Relaxed structures: MgZnSeTe

In MgZnSeTe, every Zn atom was replaced by Mn, Cd or Hg. Each began in the structure of MgZnSeTe, and the atoms and the lattice relaxed within its symmetry.

MgZnSeTe (Pmm2), relaxed in LDA (SIESTA):
{"group": "Pmm2", "cell": {"a": 4.215, "b": 4.283, "c": 6.026}, "sites": [["Mg", "1d", 0.5, 0.5, 0.023], ["Se", "1c", 0.5, 0, 0.26], ["Te", "1b", 0, 0.5, 0.7329], ["Zn", "1a", 0, 0, 0.4841]]}

MgMnSeTe (Pmm2), spin-polarized, not the ground state, relaxed in PBEsol+U (VASP):
{"group": "Pmm2", "cell": {"a": 4.363, "b": 4.382, "c": 6.119}, "sites": [["Mg", "1d", 0.5, 0.5, 0.9774], ["Mn", "1a", 0, 0, 0.5228], ["Se", "1b", 0, 0.5, 0.7472], ["Te", "1c", 0.5, 0, 0.2526]]}

MgMnSeTe (Pmm2), spin-polarized, not the ground state, relaxed in LDA (SIESTA):
{"group": "Pmm2", "cell": {"a": 4.303, "b": 4.334, "c": 5.989}, "sites": [["Mg", "1d", 0.5, 0.5, 0.9772], ["Mn", "1a", 0, 0, 0.5246], ["Se", "1b", 0, 0.5, 0.7373], ["Te", "1c", 0.5, 0, 0.261]]}

MgCdSeTe (Pmm2), relaxed in PBEsol (Quantum ESPRESSO):
{"group": "Pmm2", "cell": {"a": 4.424, "b": 4.44, "c": 6.181}, "sites": [["Cd", "1a", 0, 0, 0.4818], ["Mg", "1d", 0.5, 0.5, 0.023], ["Se", "1c", 0.5, 0, 0.2404], ["Te", "1b", 0, 0.5, 0.7548]]}

MgCdSeTe (Pmm2), relaxed in LDA (SIESTA):
{"group": "Pmm2", "cell": {"a": 4.401, "b": 4.424, "c": 6.147}, "sites": [["Cd", "1a", 0, 0, 0.4832], ["Mg", "1d", 0.5, 0.5, 0.0221], ["Se", "1c", 0.5, 0, 0.2411], ["Te", "1b", 0, 0.5, 0.7536]]}

MgHgSeTe (Pmm2), relaxed in LDA (SIESTA):
{"group": "Pmm2", "cell": {"a": 4.444, "b": 4.476, "c": 6.094}, "sites": [["Hg", "1a", 0, 0, 0.4837], ["Mg", "1d", 0.5, 0.5, 0.0242], ["Se", "1c", 0.5, 0, 0.2362], ["Te", "1b", 0, 0.5, 0.7559]]}

MgCdSeTe (Pmm2), held on the lattice of MgZnSeTe, relaxed in PBEsol (Quantum ESPRESSO):
{"group": "Pmm2", "cell": {"a": 4.208, "b": 4.279, "c": 6.041}, "sites": [["Cd", "1a", 0, 0, 0.4823], ["Mg", "1d", 0.5, 0.5, 0.0255], ["Se", "1c", 0.5, 0, 0.2365], ["Te", "1b", 0, 0.5, 0.7557]]}

MgCdSeTe (Pmm2), held on the lattice of MgZnSeTe, relaxed in r2SCAN (GPAW):
{"group": "Pmm2", "cell": {"a": 4.239, "b": 4.292, "c": 6.066}, "sites": [["Cd", "1a", 0, 0, 0.4828], ["Mg", "1d", 0.5, 0.5, 0.0248], ["Se", "1c", 0.5, 0, 0.2362], ["Te", "1b", 0, 0.5, 0.7562]]}

MgCdSeTe (Pmm2), held on the lattice of MgZnSeTe, relaxed in LDA (SIESTA):
{"group": "Pmm2", "cell": {"a": 4.215, "b": 4.283, "c": 6.026}, "sites": [["Cd", "1a", 0, 0, 0.4836], ["Mg", "1d", 0.5, 0.5, 0.0245], ["Se", "1c", 0.5, 0, 0.2373], ["Te", "1b", 0, 0.5, 0.7546]]}
